Relaxed structures: AgInSe2

In AgInSe2, one In atom in 8 was replaced by Cr or W. All runs used one cell of 32 atoms, in which the atoms and the lattice relaxed.

AgInSe2 (I-42d), relaxed in LC-ωPBE:
{"group": "I-42d", "cell": {"a": 6.08, "c": 11.709}, "sites": [["Ag", "4a", 0, 0, 0], ["In", "4b", 0, 0, 0.5], ["Se", "8d", 0.2374, 0.25, 0.625]]}

Cr substituting for In in AgInSe2 (I-42d), 1 in 8, spin-polarized, relaxed in r2SCAN:
{"group": "I-4", "cell": {"a": 8.693, "c": 23.376}, "sites": [["Ag", "4e", 0, 0, 0.2487], ["Ag", "4f", 0, 0.5, 0.0023], ["Ag", "8g", 0.2376, 0.2522, 0.8727], ["Cr", "2d", 0, 0.5, 0.75], ["In", "2a", 0, 0, 0], ["In", "2b", 0, 0, 0.5], ["In", "2c", 0, 0.5, 0.25], ["In", "8g", 0.2478, 0.7487, 0.8729], ["Se", "8g", 0.0003, 0.2529, 0.3129], ["Se", "8g", 0.0021, 0.2444, 0.0645], ["Se", "8g", 0.0036, 0.2488, 0.5625], ["Se", "8g", 0.0071, 0.7366, 0.8064]]}

Cr substituting for In in AgInSe2 (I-42d), 1 in 8, spin-polarized, relaxed in PBEsol:
{"group": "I-4", "cell": {"a": 8.553, "c": 23.411}, "sites": [["Ag", "4e", 0, 0, 0.2478], ["Ag", "4f", 0, 0.5, 0.0033], ["Ag", "8g", 0.2393, 0.2528, 0.8726], ["Cr", "2d", 0, 0.5, 0.75], ["In", "2a", 0, 0, 0], ["In", "2b", 0, 0, 0.5], ["In", "2c", 0, 0.5, 0.25], ["In", "8g", 0.2469, 0.7473, 0.8728], ["Se", "8g", 0.0004, 0.7467, 0.5621], ["Se", "8g", 0.0012, 0.753, 0.0652], ["Se", "8g", 0.0024, 0.7346, 0.8058], ["Se", "8g", 0.0029, 0.2486, 0.3125]]}

Cr substituting for In in AgInSe2 (I-42d), 1 in 8, spin-polarized, relaxed in HSE06:
{"group": "I-4", "cell": {"a": 8.708, "c": 23.499}, "sites": [["Ag", "4e", 0, 0, 0.2503], ["Ag", "4f", 0, 0.5, 0.0018], ["Ag", "8g", 0.2383, 0.2523, 0.8729], ["Cr", "2d", 0, 0.5, 0.75], ["In", "2a", 0, 0, 0], ["In", "2b", 0, 0, 0.5], ["In", "2c", 0, 0.5, 0.25], ["In", "8g", 0.2478, 0.7496, 0.8732], ["Se", "8g", 0.0013, 0.745, 0.3131], ["Se", "8g", 0.0033, 0.2434, 0.0642], ["Se", "8g", 0.0052, 0.2471, 0.5627], ["Se", "8g", 0.0085, 0.7384, 0.8067]]}

Cr substituting for In in AgInSe2 (I-42d), 1 in 8, spin-polarized, relaxed in LC-ωPBE:
{"group": "I-4", "cell": {"a": 8.576, "c": 23.21}, "sites": [["Ag", "4e", 0, 0, 0.2511], ["Ag", "4f", 0, 0.5, 0.0015], ["Ag", "8g", 0.2386, 0.2529, 0.8733], ["Cr", "2d", 0, 0.5, 0.75], ["In", "2a", 0, 0, 0], ["In", "2b", 0, 0, 0.5], ["In", "2c", 0, 0.5, 0.25], ["In", "8g", 0.2483, 0.751, 0.8736], ["Se", "8g", 0.0027, 0.7432, 0.3134], ["Se", "8g", 0.004, 0.2424, 0.0638], ["Se", "8g", 0.0074, 0.2454, 0.5627], ["Se", "8g", 0.0101, 0.7403, 0.8074]]}

W substituting for In in AgInSe2 (I-42d), 1 in 8, spin-polarized, relaxed in r2SCAN:
{"group": "I-4", "cell": {"a": 8.666, "c": 23.75}, "sites": [["Ag", "4e", 0, 0, 0.2506], ["Ag", "4f", 0, 0.5, 0.0029], ["Ag", "8g", 0.2423, 0.7432, 0.6262], ["In", "2a", 0, 0, 0], ["In", "2b", 0, 0, 0.5], ["In", "2c", 0, 0.5, 0.25], ["In", "8g", 0.2481, 0.2488, 0.1257], ["Se", "8g", 0.0007, 0.7467, 0.3126], ["Se", "8g", 0.0031, 0.7561, 0.0644], ["Se", "8g", 0.0043, 0.7323, 0.8069], ["Se", "8g", 0.006, 0.2492, 0.5616], ["W", "2d", 0, 0.5, 0.75]]}

W substituting for In in AgInSe2 (I-42d), 1 in 8, spin-polarized, relaxed in PBEsol:
{"group": "I-4", "cell": {"a": 8.538, "c": 23.777}, "sites": [["Ag", "4e", 0, 0, 0.2501], ["Ag", "4f", 0, 0.5, 0.003], ["Ag", "8g", 0.2415, 0.7446, 0.6263], ["In", "2a", 0, 0, 0], ["In", "2b", 0, 0, 0.5], ["In", "2c", 0, 0.5, 0.25], ["In", "8g", 0.2476, 0.2478, 0.1255], ["Se", "8g", 0.0005, 0.2664, 0.8064], ["Se", "8g", 0.0017, 0.2497, 0.3124], ["Se", "8g", 0.0028, 0.2531, 0.5615], ["Se", "8g", 0.0078, 0.7529, 0.0644], ["W", "2d", 0, 0.5, 0.75]]}

W substituting for In in AgInSe2 (I-42d), 1 in 8, spin-polarized, relaxed in HSE06:
{"group": "I-4", "cell": {"a": 8.703, "c": 23.768}, "sites": [["Ag", "4e", 0, 0, 0.2512], ["Ag", "4f", 0, 0.5, 0.0028], ["Ag", "8g", 0.2444, 0.2552, 0.8739], ["In", "2a", 0, 0, 0], ["In", "2b", 0, 0, 0.5], ["In", "2c", 0, 0.5, 0.25], ["In", "8g", 0.2494, 0.2503, 0.6255], ["Se", "8g", 0.001, 0.2425, 0.0645], ["Se", "8g", 0.0025, 0.7453, 0.3125], ["Se", "8g", 0.0055, 0.2477, 0.5617], ["Se", "8g", 0.0064, 0.7314, 0.8073], ["W", "2d", 0, 0.5, 0.75]]}

W substituting for In in AgInSe2 (I-42d), 1 in 8, spin-polarized, relaxed in LC-ωPBE:
{"group": "I-4", "cell": {"a": 8.577, "c": 23.328}, "sites": [["Ag", "4e", 0, 0, 0.2498], ["Ag", "4f", 0, 0.5, 0.0006], ["Ag", "8g", 0.243, 0.2527, 0.8733], ["In", "2a", 0, 0, 0], ["In", "2b", 0, 0, 0.5], ["In", "2c", 0, 0.5, 0.25], ["In", "8g", 0.2488, 0.2506, 0.1253], ["Se", "8g", 0.0033, 0.243, 0.0632], ["Se", "8g", 0.0039, 0.7438, 0.3126], ["Se", "8g", 0.0069, 0.244, 0.5625], ["Se", "8g", 0.0105, 0.736, 0.8098], ["W", "2d", 0, 0.5, 0.75]]}
